Relaxed structures: AgInO2

In AgInO2, one Ag atom in 7 was replaced by Nb, Ru or Ta. All runs used one cell of 28 atoms, in which the atoms and the lattice relaxed.

Nb substituting for Ag in AgInO2 (R-3m), 1 in 7, spin-polarized, relaxed in r2SCAN:
{"group": "R-3", "cell": {"a": 8.725, "c": 19.106}, "sites": [["Ag", "18f", 0.0591, 0.2488, 0.6677], ["In", "3b", 0, 0, 0.5], ["In", "18f", 0.0471, 0.2428, 0.1685], ["Nb", "3a", 0, 0, 0], ["O", "6c", 0, 0, 0.1021], ["O", "18f", 0.0461, 0.2336, 0.7789], ["O", "18f", 0.0531, 0.2396, 0.5569]]}

Nb substituting for Ag in AgInO2 (R-3m), 1 in 7, spin-polarized, relaxed in PBEsol:
{"group": "R-3", "cell": {"a": 8.724, "c": 18.969}, "sites": [["Ag", "18f", 0.0678, 0.2629, 0.6675], ["In", "3b", 0, 0, 0.5], ["In", "18f", 0.0471, 0.2428, 0.1694], ["Nb", "3a", 0, 0, 0], ["O", "6c", 0, 0, 0.1021], ["O", "18f", 0.0468, 0.2353, 0.778], ["O", "18f", 0.0546, 0.2407, 0.5573]]}

Ru substituting for Ag in AgInO2 (R-3m), 1 in 7, spin-polarized, relaxed in r2SCAN:
{"group": "R-3", "cell": {"a": 8.683, "c": 18.955}, "sites": [["Ag", "18f", 0.0599, 0.2529, 0.6673], ["In", "3b", 0, 0, 0.5], ["In", "18f", 0.0473, 0.2396, 0.1666], ["O", "6c", 0, 0, 0.1049], ["O", "18f", 0.047, 0.2352, 0.7779], ["O", "18f", 0.0495, 0.2389, 0.5568], ["Ru", "3a", 0, 0, 0]]}

Ru substituting for Ag in AgInO2 (R-3m), 1 in 7, spin-polarized, relaxed in PBEsol:
{"group": "R-3", "cell": {"a": 8.681, "c": 18.835}, "sites": [["Ag", "18f", 0.0663, 0.2625, 0.6672], ["In", "3b", 0, 0, 0.5], ["In", "18f", 0.0473, 0.2399, 0.1672], ["O", "6c", 0, 0, 0.1038], ["O", "18f", 0.0474, 0.2358, 0.7774], ["O", "18f", 0.0509, 0.2396, 0.5572], ["Ru", "3a", 0, 0, 0]]}

Ru substituting for Ag in AgInO2 (R-3m), 1 in 7, spin-polarized, relaxed in HSE06:
{"group": "R-3", "cell": {"a": 8.708, "c": 18.862}, "sites": [["Ag", "18f", 0.0564, 0.2502, 0.6672], ["In", "3b", 0, 0, 0.5], ["In", "18f", 0.0474, 0.2391, 0.1661], ["O", "6c", 0, 0, 0.1061], ["O", "18f", 0.047, 0.2355, 0.7782], ["O", "18f", 0.0484, 0.2384, 0.5564], ["Ru", "3a", 0, 0, 0]]}

Ta substituting for Ag in AgInO2 (R-3m), 1 in 7, spin-polarized, relaxed in r2SCAN:
{"group": "R-3", "cell": {"a": 8.717, "c": 19.097}, "sites": [["Ag", "18f", 0.0665, 0.2615, 0.6677], ["In", "3b", 0, 0, 0.5], ["In", "18f", 0.0472, 0.2427, 0.1683], ["O", "6c", 0, 0, 0.1019], ["O", "18f", 0.046, 0.2334, 0.7792], ["O", "18f", 0.0527, 0.2394, 0.5566], ["Ta", "3a", 0, 0, 0]]}

Ta substituting for Ag in AgInO2 (R-3m), 1 in 7, spin-polarized, relaxed in PBEsol:
{"group": "R-3", "cell": {"a": 8.724, "c": 18.976}, "sites": [["Ag", "18f", 0.0573, 0.5914, 0.3342], ["In", "3b", 0, 0, 0.5], ["In", "18f", 0.0471, 0.8041, 0.1695], ["O", "6c", 0, 0, 0.102], ["O", "18f", 0.0466, 0.8117, 0.7783], ["O", "18f", 0.0547, 0.8141, 0.557], ["Ta", "3a", 0, 0, 0]]}

Ta substituting for Ag in AgInO2 (R-3m), 1 in 7, spin-polarized, relaxed in HSE06:
{"group": "R-3", "cell": {"a": 8.748, "c": 19.046}, "sites": [["Ag", "18f", 0.0659, 0.2613, 0.6679], ["In", "3b", 0, 0, 0.5], ["In", "18f", 0.0471, 0.2433, 0.1679], ["O", "6c", 0, 0, 0.1018], ["O", "18f", 0.0454, 0.2322, 0.78], ["O", "18f", 0.052, 0.2389, 0.5562], ["Ta", "3a", 0, 0, 0]]}
